Relaxed structures: CdAl2S4

Hydrostatic pressure was applied to CdAl2S4. The atoms and the lattice relaxed at each pressure.

CdAl2S4 (I-4), at 2 GPa, relaxed in PBEsol (Quantum ESPRESSO):
{"group": "I-4", "cell": {"a": 5.438, "c": 10.013}, "sites": [["Al", "2b", 0, 0, 0.5], ["Al", "2c", 0, 0.5, 0.25], ["Cd", "2a", 0, 0, 0], ["S", "8g", 0.226, 0.2336, 0.639]]}

CdAl2S4 (I-4), at 2 GPa, relaxed in PBE (GPAW):
{"group": "I-4", "cell": {"a": 5.534, "c": 10.141}, "sites": [["Al", "2b", 0, 0, 0.5], ["Al", "2c", 0, 0.5, 0.25], ["Cd", "2a", 0, 0, 0], ["S", "8g", 0.2275, 0.7694, 0.3633]]}

CdAl2S4 (I-4), at 4 GPa, relaxed in PBEsol (Quantum ESPRESSO):
{"group": "I-4", "cell": {"a": 5.363, "c": 9.912}, "sites": [["Al", "2b", 0, 0, 0.5], ["Al", "2c", 0, 0.5, 0.25], ["Cd", "2a", 0, 0, 0], ["S", "8g", 0.2215, 0.2386, 0.6411]]}

CdAl2S4 (I-4), at 4 GPa, relaxed in PBE (GPAW):
{"group": "I-4", "cell": {"a": 5.455, "c": 10.024}, "sites": [["Al", "2b", 0, 0, 0.5], ["Al", "2c", 0, 0.5, 0.25], ["Cd", "2a", 0, 0, 0], ["S", "8g", 0.2259, 0.2328, 0.639]]}

CdAl2S4 (I-4), at 6 GPa, relaxed in PBEsol (Quantum ESPRESSO):
{"group": "I-4", "cell": {"a": 5.299, "c": 9.83}, "sites": [["Al", "2b", 0, 0, 0.5], ["Al", "2c", 0, 0.5, 0.25], ["Cd", "2a", 0, 0, 0], ["S", "8g", 0.2178, 0.2426, 0.6428]]}

CdAl2S4 (I-4), at 6 GPa, relaxed in PBE (GPAW):
{"group": "I-4", "cell": {"a": 5.388, "c": 9.925}, "sites": [["Al", "2b", 0, 0, 0.5], ["Al", "2c", 0, 0.5, 0.25], ["Cd", "2a", 0, 0, 0], ["S", "8g", 0.222, 0.2372, 0.6409]]}
